Relaxed structures: Lu

Biaxial strain was applied to pure Lu in the (11-20) plane. Positive strain is tensile. The atoms and the rest of the lattice relaxed, so that the only stress is the imposed one.

Lu (P63/mmc), relaxed in SG4 (VASP):
{"group": "P6_3/mmc", "cell": {"a": 3.468, "c": 5.395}, "sites": [["Lu", "2c", "1/3", "2/3", 0.25]]}

Lu (P63/mmc), relaxed in BLYP (VASP):
{"group": "P6_3/mmc", "cell": {"a": 3.545, "c": 5.499}, "sites": [["Lu", "2c", "1/3", "2/3", 0.25]]}

Lu (P63/mmc), relaxed in MS2 (VASP):
{"group": "P6_3/mmc", "cell": {"a": 3.455, "c": 5.433}, "sites": [["Lu", "2c", "1/3", "2/3", 0.25]]}

Lu (P63/mmc), relaxed in HSE12 (our DFT code):
{"group": "P6_3/mmc", "cell": {"a": 3.571, "c": 5.598}, "sites": [["Lu", "2c", "1/3", "2/3", 0.25]]}

Lu (P63/mmc), +1% biaxial strain in the (11-20) plane, relaxed in r2SCAN (our DFT code):
{"group": "Cmcm", "cell": {"a": 3.486, "b": 6.131, "c": 5.505}, "sites": [["Lu", "4c", 0, 0.3345, 0.25]]}

Lu (P63/mmc), +1% biaxial strain in the (11-20) plane, relaxed in PBEsol (our DFT code):
{"group": "Cmcm", "cell": {"a": 3.428, "b": 6.028, "c": 5.407}, "sites": [["Lu", "4c", 0, 0.3344, 0.25]]}

Lu (P63/mmc), +1% biaxial strain in the (11-20) plane, relaxed in MS2 (VASP):
{"group": "Cmcm", "cell": {"a": 3.404, "b": 6.046, "c": 5.486}, "sites": [["Lu", "4c", 0, 0.3337, 0.25]]}

Lu (P63/mmc), +1% biaxial strain in the (11-20) plane, relaxed in HSE06 (our DFT code):
{"group": "Cmcm", "cell": {"a": 3.535, "b": 6.229, "c": 5.621}, "sites": [["Lu", "4c", 0, 0.3344, 0.25]]}

Lu (P63/mmc), +1% biaxial strain in the (11-20) plane, relaxed in rev-vdW-DF2 (CP2K):
{"group": "Cmcm", "cell": {"a": 3.434, "b": 6.031, "c": 5.425}, "sites": [["Lu", "4c", 0, 0.3364, 0.25]]}

Lu (P63/mmc), +2% biaxial strain in the (11-20) plane, relaxed in r2SCAN (our DFT code):
{"group": "Cmcm", "cell": {"a": 3.468, "b": 6.192, "c": 5.56}, "sites": [["Lu", "4c", 0, 0.3355, 0.25]]}

Lu (P63/mmc), +2% biaxial strain in the (11-20) plane, relaxed in PBEsol (our DFT code):
{"group": "Cmcm", "cell": {"a": 3.411, "b": 6.088, "c": 5.46}, "sites": [["Lu", "4c", 0, 0.3352, 0.25]]}

Lu (P63/mmc), +2% biaxial strain in the (11-20) plane, relaxed in MS2 (VASP):
{"group": "Cmcm", "cell": {"a": 3.388, "b": 6.106, "c": 5.54}, "sites": [["Lu", "4c", 0, 0.3338, 0.25]]}

Lu (P63/mmc), +2% biaxial strain in the (11-20) plane, relaxed in HSE06 (our DFT code):
{"group": "Cmcm", "cell": {"a": 3.511, "b": 6.29, "c": 5.677}, "sites": [["Lu", "4c", 0, 0.3353, 0.25]]}

Lu (P63/mmc), +2% biaxial strain in the (11-20) plane, relaxed in rev-vdW-DF2 (CP2K):
{"group": "Cmcm", "cell": {"a": 3.417, "b": 6.091, "c": 5.478}, "sites": [["Lu", "4c", 0, 0.3366, 0.25]]}

Lu (P63/mmc), +3% biaxial strain in the (11-20) plane, relaxed in r2SCAN (our DFT code):
{"group": "Cmcm", "cell": {"a": 3.448, "b": 6.253, "c": 5.614}, "sites": [["Lu", "4c", 0, 0.3364, 0.25]]}

Lu (P63/mmc), +3% biaxial strain in the (11-20) plane, relaxed in PBEsol (our DFT code):
{"group": "Cmcm", "cell": {"a": 3.394, "b": 6.147, "c": 5.514}, "sites": [["Lu", "4c", 0, 0.3359, 0.25]]}

Lu (P63/mmc), +3% biaxial strain in the (11-20) plane, relaxed in SG4 (VASP):
{"group": "Cmcm", "cell": {"a": 3.417, "b": 6.187, "c": 5.557}, "sites": [["Lu", "4c", 0, 0.3358, 0.25]]}

Lu (P63/mmc), +3% biaxial strain in the (11-20) plane, relaxed in BLYP (VASP):
{"group": "Cmcm", "cell": {"a": 3.486, "b": 6.325, "c": 5.664}, "sites": [["Lu", "4c", 0, 0.3352, 0.25]]}

Lu (P63/mmc), +3% biaxial strain in the (11-20) plane, relaxed in MS2 (VASP):
{"group": "Cmcm", "cell": {"a": 3.383, "b": 6.165, "c": 5.594}, "sites": [["Lu", "4c", 0, 0.3263, 0.25]]}

Lu (P63/mmc), +3% biaxial strain in the (11-20) plane, relaxed in HSE06 (our DFT code):
{"group": "Cmcm", "cell": {"a": 3.49, "b": 6.352, "c": 5.732}, "sites": [["Lu", "4c", 0, 0.3365, 0.25]]}

Lu (P63/mmc), +3% biaxial strain in the (11-20) plane, relaxed in HSE12 (our DFT code):
{"group": "Cmcm", "cell": {"a": 3.495, "b": 6.371, "c": 5.766}, "sites": [["Lu", "4c", 0, 0.3372, 0.25]]}

Lu (P63/mmc), +3% biaxial strain in the (11-20) plane, relaxed in rev-vdW-DF2 (CP2K):
{"group": "Cmcm", "cell": {"a": 3.401, "b": 6.15, "c": 5.532}, "sites": [["Lu", "4c", 0, 0.3371, 0.25]]}

Lu (P63/mmc), +3% biaxial strain in the (11-20) plane, other dimensions held, relaxed in r2SCAN (our DFT code):
{"group": "Cmcm", "cell": {"a": 3.505, "b": 6.253, "c": 5.614}, "sites": [["Lu", "4c", 0, 0.3353, 0.25]]}

Lu (P63/mmc), +3% biaxial strain in the (11-20) plane, other dimensions held, relaxed in PBEsol (our DFT code):
{"group": "Cmcm", "cell": {"a": 3.446, "b": 6.147, "c": 5.514}, "sites": [["Lu", "4c", 0, 0.335, 0.25]]}

Lu (P63/mmc), +3% biaxial strain in the (11-20) plane, other dimensions held, relaxed in MS2 (VASP):
{"group": "Cmcm", "cell": {"a": 3.456, "b": 6.165, "c": 5.594}, "sites": [["Lu", "4c", 0, 0.3268, 0.25]]}

Lu (P63/mmc), +3% biaxial strain in the (11-20) plane, other dimensions held, relaxed in HSE06 (our DFT code):
{"group": "Cmcm", "cell": {"a": 3.561, "b": 6.352, "c": 5.732}, "sites": [["Lu", "4c", 0, 0.3352, 0.25]]}

Lu (P63/mmc), +3% biaxial strain in the (11-20) plane, other dimensions held, relaxed in rev-vdW-DF2 (CP2K):
{"group": "Cmcm", "cell": {"a": 3.447, "b": 6.15, "c": 5.532}, "sites": [["Lu", "4c", 0, 0.3367, 0.25]]}
